Computed properties of Au2CdSnS4 (I-42m)

This crystal was derived from Cu2CdSnS4 (I-42m) by replacing Cu by Au.

Method
Structure relaxed by r2SCAN in the program VASP. Relaxed separately: PBEsol (VASP) and the machine-learned potential PET-OMat-S+D3(BJ).

Computing times, on virtual CPUs of a shared server
Method | k-points | One run
r2SCAN (VASP) | 7×7×7 | not given
r2SCAN (GPAW) | 7×7×7 | 4.8 min on 6 CPUs
PBEsol (VASP) | 7×7×7 | not given
PET-OMat-S+D3(BJ) | n/a | under 1 s on 1 CPU
One run is the wall time to compute the 8-atom cell from scratch, at fixed geometry with those k-points, plus any analysis of its bands, orbitals and charges, which differs between methods.

A machine-learned potential finds that this structure, once disturbed, distorts and gains at least 53 meV per atom. The formation energy's elemental references include the S8 molecule.

Structure
Tetragonal, I-42m (No. 121), with a = 5.792 Å, c = 11.514 Å
S 8i (0.240, 0.240, 0.3743)
Au 4d (0, 1/2, 1/4)
Cd 2a (0, 0, 0)
Sn 2b (0, 0, 1/2)

Cd has 4 S at 2.57 Å; Sn has 4 S at 2.44 Å; Au has 4 S at 2.50 Å.

Properties
Property | r2SCAN | PBEsol | PET-OMat-S+D3(BJ)
Formation energy (eV/atom) | −0.277 | −0.209 | −0.259
Volume per atom (Å³) | 24.14 | 23.57 | 23.90
Highest TO phonon at Γ (cm⁻¹) | n/a | n/a | 309

It has no band gap in r2SCAN.

Stability
At 0 K, local-orbital PBEsol+D3 in the program SIESTA finds it unstable, with imaginary vibration at the zone centre (down to 36i cm⁻¹).